Relaxed structures: Cd3ZnSSe3

In Cd3ZnSSe3, one Se atom in 12 (site 2 of 3) was replaced by As, Te or Bi. All runs used one cell of 32 atoms, in which the atoms and the lattice relaxed.

Cd3ZnSSe3 (P3m1), relaxed in r2SCAN:
{"group": "P3m1", "cell": {"a": 4.192, "c": 13.901}, "sites": [["Cd", "1a", 0, 0, 0.2583], ["Cd", "1a", 0, 0, 0.733], ["Cd", "1c", "2/3", "1/3", 0.9958], ["S", "1a", 0, 0, 0.5502], ["Se", "1a", 0, 0, 0.0685], ["Se", "1c", "2/3", "1/3", 0.3301], ["Se", "1c", "2/3", "1/3", 0.806], ["Zn", "1c", "2/3", "1/3", 0.5063]]}

Cd3ZnSSe3 (P3m1), relaxed in r2SCAN+D3(BJ):
{"group": "P3m1", "cell": {"a": 4.164, "c": 13.847}, "sites": [["Cd", "1a", 0, 0, 0.2581], ["Cd", "1a", 0, 0, 0.7325], ["Cd", "1b", "1/3", "2/3", 0.9955], ["S", "1a", 0, 0, 0.55], ["Se", "1a", 0, 0, 0.0687], ["Se", "1b", "1/3", "2/3", 0.3306], ["Se", "1b", "1/3", "2/3", 0.8061], ["Zn", "1b", "1/3", "2/3", 0.5066]]}

As substituting for Se (site 2 of 3) in Cd3ZnSSe3 (P3m1), 1 in 12, spin-polarized, relaxed in r2SCAN:
{"group": "P3m1", "cell": {"a": 8.339, "c": 13.998}, "sites": [["As", "1a", 0, 0, 0.9286], ["Cd", "1a", 0, 0, 0.2673], ["Cd", "1a", 0, 0, 0.7449], ["Cd", "1b", "1/3", "2/3", 0.0009], ["Cd", "3d", 0.0031, 0.5016, 0.2683], ["Cd", "3d", 0.3252, 0.1626, 0.0069], ["Cd", "3d", 0.5012, 0.0024, 0.7416], ["S", "1a", 0, 0, 0.4488], ["S", "3d", 0.0012, 0.5006, 0.4495], ["Se", "1b", "1/3", "2/3", 0.1905], ["Se", "1b", "1/3", "2/3", 0.6707], ["Se", "3d", 0.3323, 0.1661, 0.6678], ["Se", "3d", 0.3352, 0.1676, 0.1949], ["Se", "3d", 0.5019, 0.0038, 0.9312], ["Zn", "1b", "1/3", "2/3", 0.4954], ["Zn", "3d", 0.3333, 0.1667, 0.4932]]}

As substituting for Se (site 2 of 3) in Cd3ZnSSe3 (P3m1), 1 in 12, spin-polarized, relaxed in PBEsol:
{"group": "P3m1", "cell": {"a": 8.27, "c": 13.88}, "sites": [["As", "1a", 0, 0, 0.9286], ["Cd", "1a", 0, 0, 0.2674], ["Cd", "1a", 0, 0, 0.745], ["Cd", "1b", "1/3", "2/3", 0.0001], ["Cd", "3d", 0.0036, 0.5018, 0.2684], ["Cd", "3d", 0.3243, 0.1621, 0.0069], ["Cd", "3d", 0.5012, 0.0025, 0.7422], ["S", "1a", 0, 0, 0.4489], ["S", "3d", 0.0013, 0.5006, 0.4495], ["Se", "1b", "1/3", "2/3", 0.19], ["Se", "1b", "1/3", "2/3", 0.671], ["Se", "3d", 0.3323, 0.1661, 0.6678], ["Se", "3d", 0.3354, 0.1677, 0.195], ["Se", "3d", 0.5023, 0.0046, 0.9315], ["Zn", "1b", "1/3", "2/3", 0.4949], ["Zn", "3d", 0.3335, 0.1667, 0.4924]]}

As substituting for Se (site 2 of 3) in Cd3ZnSSe3 (P3m1), 1 in 12, spin-polarized, relaxed in r2SCAN+D3(BJ):
{"group": "P3m1", "cell": {"a": 8.283, "c": 13.945}, "sites": [["As", "1a", 0, 0, 0.9281], ["Cd", "1a", 0, 0, 0.2676], ["Cd", "1a", 0, 0, 0.7448], ["Cd", "1b", "1/3", "2/3", 0.0006], ["Cd", "3d", 0.0036, 0.5018, 0.2688], ["Cd", "3d", 0.3247, 0.1624, 0.0073], ["Cd", "3d", 0.5013, 0.0026, 0.742], ["S", "1a", 0, 0, 0.4489], ["S", "3d", 0.0013, 0.5006, 0.4496], ["Se", "1b", "1/3", "2/3", 0.1899], ["Se", "1b", "1/3", "2/3", 0.6706], ["Se", "3d", 0.3323, 0.1661, 0.6673], ["Se", "3d", 0.3354, 0.1677, 0.1949], ["Se", "3d", 0.5022, 0.0044, 0.931], ["Zn", "1b", "1/3", "2/3", 0.4954], ["Zn", "3d", 0.3334, 0.1667, 0.4928]]}

Te substituting for Se (site 2 of 3) in Cd3ZnSSe3 (P3m1), 1 in 12, relaxed in r2SCAN:
{"group": "P3m1", "cell": {"a": 8.422, "c": 13.964}, "sites": [["Cd", "1a", 0, 0, 0.2666], ["Cd", "1a", 0, 0, 0.7277], ["Cd", "1b", "1/3", "2/3", 0.0031], ["Cd", "3d", 0.0028, 0.5014, 0.268], ["Cd", "3d", 0.3442, 0.1721, 0.0087], ["Cd", "3d", 0.5, 0.0001, 0.7424], ["S", "1a", 0, 0, 0.4495], ["S", "3d", 0.0016, 0.5008, 0.4498], ["Se", "1b", "1/3", "2/3", 0.1929], ["Se", "1b", "1/3", "2/3", 0.6712], ["Se", "3d", 0.3352, 0.1676, 0.1972], ["Se", "3d", 0.3385, 0.1693, 0.6674], ["Se", "3d", 0.5001, 0.0001, 0.9319], ["Te", "1a", 0, 0, 0.9277], ["Zn", "1b", "1/3", "2/3", 0.4951], ["Zn", "3d", 0.3349, 0.1674, 0.4923]]}

Te substituting for Se (site 2 of 3) in Cd3ZnSSe3 (P3m1), 1 in 12, relaxed in PBEsol:
{"group": "P3m1", "cell": {"a": 8.353, "c": 13.845}, "sites": [["Cd", "1a", 0, 0, 0.2666], ["Cd", "1a", 0, 0, 0.728], ["Cd", "1b", "1/3", "2/3", 0.0034], ["Cd", "3d", 0, 0.5, 0.7426], ["Cd", "3d", 0.0027, 0.5014, 0.2682], ["Cd", "3d", 0.3442, 0.1721, 0.0088], ["S", "1a", 0, 0, 0.4495], ["S", "3d", 0.0016, 0.5008, 0.4499], ["Se", "1b", "1/3", "2/3", 0.1931], ["Se", "1b", "1/3", "2/3", 0.6713], ["Se", "3d", 0.0001, 0.5, 0.932], ["Se", "3d", 0.3352, 0.1676, 0.1972], ["Se", "3d", 0.3386, 0.1693, 0.6675], ["Te", "1a", 0, 0, 0.9277], ["Zn", "1b", "1/3", "2/3", 0.4943], ["Zn", "3d", 0.3347, 0.1674, 0.4915]]}

Te substituting for Se (site 2 of 3) in Cd3ZnSSe3 (P3m1), 1 in 12, relaxed in r2SCAN+D3(BJ):
{"group": "P3m1", "cell": {"a": 8.366, "c": 13.91}, "sites": [["Cd", "1a", 0, 0, 0.2671], ["Cd", "1a", 0, 0, 0.7274], ["Cd", "1b", "1/3", "2/3", 0.0031], ["Cd", "3d", 0.0031, 0.5016, 0.2685], ["Cd", "3d", 0.344, 0.172, 0.0092], ["Cd", "3d", 0.5, 0.0001, 0.7427], ["S", "1a", 0, 0, 0.4497], ["S", "3d", 0.0017, 0.5008, 0.45], ["Se", "1b", "1/3", "2/3", 0.1925], ["Se", "1b", "1/3", "2/3", 0.6709], ["Se", "3d", 0.3352, 0.1676, 0.1972], ["Se", "3d", 0.3389, 0.1694, 0.6669], ["Se", "3d", 0.5002, 0.0003, 0.9317], ["Te", "1a", 0, 0, 0.9271], ["Zn", "1b", "1/3", "2/3", 0.4949], ["Zn", "3d", 0.3349, 0.1674, 0.4919]]}

Bi substituting for Se (site 2 of 3) in Cd3ZnSSe3 (P3m1), 1 in 12, spin-polarized, relaxed in r2SCAN:
{"group": "P3m1", "cell": {"a": 8.38, "c": 14.118}, "sites": [["Bi", "1a", 0, 0, 0.9192], ["Cd", "1a", 0, 0, 0.2683], ["Cd", "1a", 0, 0, 0.7203], ["Cd", "1b", "1/3", "2/3", 0.0002], ["Cd", "3d", 0.0069, 0.5035, 0.2699], ["Cd", "3d", 0.3399, 0.17, 0.0142], ["Cd", "3d", 0.5006, 0.0012, 0.7431], ["S", "1a", 0, 0, 0.4493], ["S", "3d", 0.0033, 0.5017, 0.4493], ["Se", "1b", "1/3", "2/3", 0.1895], ["Se", "1b", "1/3", "2/3", 0.6719], ["Se", "3d", 0.3368, 0.1684, 0.1999], ["Se", "3d", 0.3421, 0.171, 0.6642], ["Se", "3d", 0.5018, 0.0037, 0.9318], ["Zn", "1b", "1/3", "2/3", 0.497], ["Zn", "3d", 0.3361, 0.168, 0.4914]]}

Bi substituting for Se (site 2 of 3) in Cd3ZnSSe3 (P3m1), 1 in 12, spin-polarized, relaxed in PBEsol:
{"group": "P3m1", "cell": {"a": 8.302, "c": 14.029}, "sites": [["Bi", "1a", 0, 0, 0.9182], ["Cd", "1a", 0, 0, 0.2688], ["Cd", "1a", 0, 0, 0.719], ["Cd", "1b", "1/3", "2/3", 0.0006], ["Cd", "3d", 0.0075, 0.5037, 0.2704], ["Cd", "3d", 0.3403, 0.1701, 0.0151], ["Cd", "3d", 0.5004, 0.0009, 0.7434], ["S", "1a", 0, 0, 0.4493], ["S", "3d", 0.0034, 0.5017, 0.4493], ["Se", "1b", "1/3", "2/3", 0.1893], ["Se", "1b", "1/3", "2/3", 0.6717], ["Se", "3d", 0.3369, 0.1685, 0.2], ["Se", "3d", 0.3427, 0.1714, 0.6641], ["Se", "3d", 0.5019, 0.0039, 0.9318], ["Zn", "1b", "1/3", "2/3", 0.4962], ["Zn", "3d", 0.3361, 0.168, 0.4904]]}

Bi substituting for Se (site 2 of 3) in Cd3ZnSSe3 (P3m1), 1 in 12, spin-polarized, relaxed in r2SCAN+D3(BJ):
{"group": "P3m1", "cell": {"a": 8.321, "c": 14.068}, "sites": [["Bi", "1a", 0, 0, 0.9177], ["Cd", "1a", 0, 0, 0.269], ["Cd", "1a", 0, 0, 0.7189], ["Cd", "1b", "1/3", "2/3", 0.9995], ["Cd", "3d", 0.0079, 0.5039, 0.2703], ["Cd", "3d", 0.3383, 0.1691, 0.0148], ["Cd", "3d", 0.5006, 0.0012, 0.7439], ["S", "1a", 0, 0, 0.4497], ["S", "3d", 0.0036, 0.5018, 0.4494], ["Se", "1b", "1/3", "2/3", 0.1884], ["Se", "1b", "1/3", "2/3", 0.6718], ["Se", "3d", 0.3368, 0.1684, 0.2001], ["Se", "3d", 0.343, 0.1715, 0.6637], ["Se", "3d", 0.5023, 0.0046, 0.9319], ["Zn", "1b", "1/3", "2/3", 0.4971], ["Zn", "3d", 0.3362, 0.1681, 0.491]]}
